Computed properties of FeTaNbO6 (Cm)

This crystal was built from FeNb2O6 (C2/m) by replacing 50% of the Nb by Ta in an ordered pattern.

Method
Structure relaxed by HSE06 in the program VASP. Also run on that structure: SCAN+rVV10 (VASP). Relaxed separately: r2SCAN (VASP) and the machine-learned potential MACE-MPA-0.

Computing times, on virtual CPUs of a shared AMD EPYC server
Method | k-points | One run
HSE06 (VASP) | 3×3×2 | not given
r2SCAN (VASP) | 10×10×6 | not given
SCAN+rVV10 (VASP) | 10×10×6 | not given
MACE-MPA-0 | n/a | under 1 s on 1 CPU
PBEsol+DMFT (w2dynamics) | 10×10×6 | 17 min on 8 CPUs
One run is the wall time to compute the 9-atom cell from scratch, at fixed geometry with those k-points, plus any analysis of its bands, orbitals and charges, which differs between methods. Semilocal runs correct the energies, forces and stresses of HSE06 (VASP) for a coarse k-mesh, and a single run's time leaves them out. DMFT's k-points and times are for primitive cells, which can have fewer atoms, and one run covers its bands and all the iterations of its loop.

SCAN+rVV10 is the meta-GGA SCAN with nonlocal correlation for dispersion forces. SCAN+rVV10 typically makes a semiconductor's gap 0.8 eV too narrow. The HSE06 k-mesh is coarse, which can put its gap about 0.1 eV off. The spins were started parallel, and another order may lie lower.

Properties
Property | Method and value
Band gap (eV) | HSE06 gives 3.21, r2SCAN gives 0.79, SCAN+rVV10 gives 1.05
Formation energy (eV/atom) | HSE06 gives −2.616, r2SCAN gives −2.637
Spin moment per atom (μB) | HSE06 gives 0.44, r2SCAN gives 0.44, SCAN+rVV10 gives 0.44
Volume per atom (Å³) | HSE06 gives 12.44, r2SCAN gives 12.36, MACE-MPA-0 gives 13.00
Bulk modulus (GPa) | MACE-MPA-0 gives 105
Harmonic-mean electron mass (m_e) | r2SCAN gives 1.806

Dynamical mean-field theory (PBEsol+DMFT in w2dynamics; U = 7.2 eV and J = 0.82 eV on Fe d; a static U of 8 eV on O p) describes the paramagnet at 600 K. Such results depend on U and J, and a gap is typically 0.6 eV off. The paramagnet is an insulator, whose states are 92% Fe d just below the gap and 3% just above. It has a gap of about 1.9 eV and unscreened d moments of up to 3.9 μB.

Stability
At 0 K, MACE-MPA-0 finds no imaginary vibration in a supercell of 72 atoms.

Structure
The crystal is monoclinic (Cm). Its primitive cell in POSCAR format:
FeTaNbO6
1.0
4.9166 -1.8863 0.0056
4.9166 1.8863 0.0056
-2.7877 0 6.0344
O Fe Ta Nb
6 1 1 1
Direct
0.0165 0.0165 0.7087
0.985 0.985 0.2944
0.3032 0.3032 0.4336
0.6952 0.6952 0.5666
0.347 0.347 0.9031
0.6569 0.6569 0.0999
0.9957 0.9957 0.9964
0.183 0.183 0.642
0.8174 0.8174 0.3554

Ta has 6 O at 1.81 to 2.32 Å; Nb has 6 O at 1.77 to 2.35 Å; Fe has 6 O at 2.01 to 2.37 Å.